Relaxed structures: Ga2AlP2As

Films of Ga2AlP2As with (11-20) faces were cut to different thicknesses. Each has the bulk's composition, and bare surfaces. Indices refer to the conventional cell of the ordered crystal (P3m1). The in-plane lattice was held at the bulk's, and all atoms relaxed.

The (11-20) surface of Ga2AlP2As (P3m1), 3.9 Å film, relaxed in PBEsol (VASP):
12
Lattice="9.5676 0 0 0 6.7599 0 0 0 14.9514" pbc="T T F"
As 5.457 5.84 6.177
P 8.66 1.31 6.348
P 2.247 3.525 6.332
Ga 6.527 0.999 7.218
Ga 0.127 3.196 7.22
Al 3.293 5.409 7.229
Al 3.293 2.029 7.723
Ga 6.527 4.379 7.733
Ga 0.127 6.576 7.731
P 2.247 0.145 8.619
P 8.66 4.69 8.604
As 5.457 2.46 8.774

The (11-20) surface of Ga2AlP2As (P3m1), 5.9 Å film, relaxed in PBEsol (VASP):
18
Lattice="9.5676 0 0 0 6.7599 0 0 0 16.9027" pbc="T T F"
As 5.604 5.587 6.184
P 8.819 1.129 6.332
P 2.348 3.382 6.334
Ga 6.553 0.957 6.818
Ga 0.107 3.216 6.897
Al 3.27 5.455 6.881
P 2.277 0.158 8.451
Ga 9.45 0.178 8.451
As 5.461 2.413 8.451
Al 2.982 2.457 8.451
Ga 6.269 4.739 8.451
P 8.657 4.681 8.451
Ga 0.107 3.216 10.005
Al 3.27 5.455 10.021
Ga 6.553 0.957 10.084
P 8.819 1.129 10.571
P 2.348 3.382 10.568
As 5.604 5.587 10.719

The (11-20) surface of Ga2AlP2As (P3m1), 7.8 Å film, relaxed in PBEsol (VASP):
24
Lattice="9.5676 0 0 0 6.7599 0 0 0 18.8541" pbc="T T F"
As 5.599 5.592 6.14
P 8.82 1.126 6.337
P 2.353 3.382 6.327
Ga 6.576 0.905 6.906
Ga 0.145 3.171 7.002
Al 3.317 5.402 7.001
Al 3.04 2.371 8.339
Ga 6.349 4.645 8.292
Ga 9.489 0.107 8.365
P 2.297 0.109 8.512
As 5.501 2.362 8.496
P 8.705 4.626 8.504
P 2.297 3.489 10.342
P 8.705 1.246 10.35
As 5.501 5.742 10.358
Ga 9.489 3.487 10.489
Al 3.04 5.751 10.515
Ga 6.349 1.265 10.562
Al 3.317 2.022 11.853
Ga 6.576 4.285 11.948
Ga 0.145 6.551 11.852
P 2.353 0.002 12.528
P 8.82 4.506 12.517
As 5.599 2.212 12.714

The (11-20) surface of Ga2AlP2As (P3m1), 9.8 Å film, relaxed in PBEsol (VASP):
30
Lattice="9.5676 0 0 0 6.7599 0 0 0 20.8054" pbc="T T F"
As 5.627 5.551 6.15
P 8.849 1.096 6.357
P 2.374 3.35 6.357
Ga 6.597 0.878 6.867
Ga 0.16 3.149 6.995
Al 3.336 5.382 6.976
Ga 6.353 4.634 8.332
Ga 9.499 0.1 8.411
Al 3.047 2.361 8.394
As 5.507 2.353 8.42
P 2.303 0.101 8.465
P 8.708 4.622 8.475
Ga 6.39 1.217 10.403
P 8.754 1.196 10.403
P 2.311 3.445 10.403
Ga 9.495 3.462 10.403
Al 3.06 5.716 10.403
As 5.529 5.692 10.403
P 2.303 0.101 12.341
P 8.708 4.622 12.33
Ga 9.499 0.1 12.394
Al 3.047 2.361 12.411
As 5.507 2.353 12.385
Ga 6.353 4.634 12.473
Ga 0.16 3.149 13.81
Al 3.336 5.382 13.829
Ga 6.597 0.878 13.938
P 8.849 1.096 14.449
P 2.374 3.35 14.448
As 5.627 5.551 14.656
